Relaxed structures: MgInGa4O8

In MgInGa4O8, every O atom was replaced by S or Se. Each began in the structure of MgInGa4O8, and the atoms and the lattice relaxed within its symmetry.

MgInGa4O8 (F-43m), relaxed in WC (GPAW):
{"group": "F-43m", "cell": {"a": 8.6}, "sites": [["Ga", "16e", 0.1267, 0.1267, 0.6267], ["In", "4c", 0.25, 0.25, 0.25], ["Mg", "4a", 0, 0, 0], ["O", "16e", 0.109, 0.109, 0.391], ["O", "16e", 0.1366, 0.1366, 0.8634]]}

MgInGa4O8 (F-43m), relaxed in MS-PBEl (VASP):
{"group": "F-43m", "cell": {"a": 8.627}, "sites": [["Ga", "16e", 0.1271, 0.1271, 0.6271], ["In", "4c", 0.25, 0.25, 0.25], ["Mg", "4a", 0, 0, 0], ["O", "16e", 0.1081, 0.1081, 0.3919], ["O", "16e", 0.137, 0.137, 0.863]]}

MgInGa4O8 (F-43m), relaxed in HSE12s (our DFT code):
{"group": "F-43m", "cell": {"a": 8.494}, "sites": [["Ga", "16e", 0.1263, 0.1263, 0.6263], ["In", "4c", 0.25, 0.25, 0.25], ["Mg", "4a", 0, 0, 0], ["O", "16e", 0.1079, 0.1079, 0.3921], ["O", "16e", 0.1377, 0.1377, 0.8623]]}

MgInGa4S8 (F-43m), relaxed in PBEsol (our DFT code):
{"group": "F-43m", "cell": {"a": 10.35}, "sites": [["Ga", "16e", 0.1285, 0.1285, 0.6285], ["In", "4c", 0.25, 0.25, 0.25], ["Mg", "4a", 0, 0, 0], ["S", "16e", 0.1123, 0.1123, 0.3877], ["S", "16e", 0.1351, 0.1351, 0.8649]]}

MgInGa4S8 (F-43m), relaxed in MS-PBEl (VASP):
{"group": "F-43m", "cell": {"a": 10.457}, "sites": [["Ga", "16e", 0.1286, 0.1286, 0.6286], ["In", "4c", 0.25, 0.25, 0.25], ["Mg", "4a", 0, 0, 0], ["S", "16e", 0.1125, 0.1125, 0.3875], ["S", "16e", 0.1352, 0.1352, 0.8648]]}

MgInGa4S8 (F-43m), relaxed in HSE12s (our DFT code):
{"group": "F-43m", "cell": {"a": 10.356}, "sites": [["Ga", "16e", 0.1285, 0.1285, 0.6285], ["In", "4c", 0.25, 0.25, 0.25], ["Mg", "4a", 0, 0, 0], ["S", "16e", 0.1126, 0.1126, 0.3874], ["S", "16e", 0.1352, 0.1352, 0.8648]]}

MgInGa4S8 (F-43m), relaxed in HSE06 (our DFT code):
{"group": "F-43m", "cell": {"a": 10.382}, "sites": [["Ga", "16e", 0.1286, 0.1286, 0.6286], ["In", "4c", 0.25, 0.25, 0.25], ["Mg", "4a", 0, 0, 0], ["S", "16e", 0.1126, 0.1126, 0.3874], ["S", "16e", 0.1351, 0.1351, 0.8649]]}

MgInGa4Se8 (F-43m), relaxed in PBEsol (our DFT code):
{"group": "F-43m", "cell": {"a": 10.917}, "sites": [["Ga", "16e", 0.1287, 0.1287, 0.6287], ["In", "4c", 0.25, 0.25, 0.25], ["Mg", "4a", 0, 0, 0], ["Se", "16e", 0.1123, 0.1123, 0.3877], ["Se", "16e", 0.1349, 0.1349, 0.8651]]}

MgInGa4Se8 (F-43m), relaxed in WC (GPAW):
{"group": "F-43m", "cell": {"a": 10.931}, "sites": [["Ga", "16e", 0.1287, 0.1287, 0.6287], ["In", "4c", 0.25, 0.25, 0.25], ["Mg", "4a", 0, 0, 0], ["Se", "16e", 0.1125, 0.1125, 0.3875], ["Se", "16e", 0.1347, 0.1347, 0.8653]]}

MgInGa4Se8 (F-43m), relaxed in MS-PBEl (VASP):
{"group": "F-43m", "cell": {"a": 11.039}, "sites": [["Ga", "16e", 0.1282, 0.1282, 0.6282], ["In", "4c", 0.25, 0.25, 0.25], ["Mg", "4a", 0, 0, 0], ["Se", "16e", 0.1125, 0.1125, 0.3875], ["Se", "16e", 0.1352, 0.1352, 0.8648]]}

MgInGa4Se8 (F-43m), relaxed in HSE12s (our DFT code):
{"group": "F-43m", "cell": {"a": 10.932}, "sites": [["Ga", "16e", 0.1287, 0.1287, 0.6287], ["In", "4c", 0.25, 0.25, 0.25], ["Mg", "4a", 0, 0, 0], ["Se", "16e", 0.1127, 0.1127, 0.3873], ["Se", "16e", 0.135, 0.135, 0.865]]}

MgInGa4Se8 (F-43m), relaxed in HSE06 (our DFT code):
{"group": "F-43m", "cell": {"a": 10.956}, "sites": [["Ga", "16e", 0.1288, 0.1288, 0.6288], ["In", "4c", 0.25, 0.25, 0.25], ["Mg", "4a", 0, 0, 0], ["Se", "16e", 0.1126, 0.1126, 0.3874], ["Se", "16e", 0.1349, 0.1349, 0.8651]]}
